Relaxed structures: CdPO3

In a sheet of CdPO3, a fraction x of the P atoms was replaced by Sb. Every composition used one cell of 10 atoms with 2 of these sites, and the atoms and the in-plane lattice relaxed.

A sheet of Cd2SbPO6, relaxed in PBEsol (GPAW) (doubtful):
10
Lattice="5.4364 -0.0003 0 -2.718 4.7082 0 0 0 15.912" pbc="T T F"
O 3.909 0 6.503
O 0.764 1.323 6.503
O -1.954 3.386 6.503
P 0 0 6.825
Cd 2.718 1.569 7.898
Cd 0 3.139 7.898
Sb 0 0 9.207
O 1.906 0 9.408
O -0.953 1.65 9.408
O 1.766 3.058 9.408

A sheet of CdSbO3, relaxed in PBEsol (GPAW):
10
Lattice="5.5696 -0.0003 0 -2.7845 4.8235 0 0 0 16.0206" pbc="T T F"
O 3.662 0 6.523
O 0.954 1.652 6.523
O -1.831 3.172 6.523
Sb 0 0 6.685
Cd 2.785 1.608 8.01
Cd 0 3.216 8.01
Sb 0 0 9.335
O 1.907 0 9.498
O -0.954 1.652 9.498
O 1.831 3.171 9.498
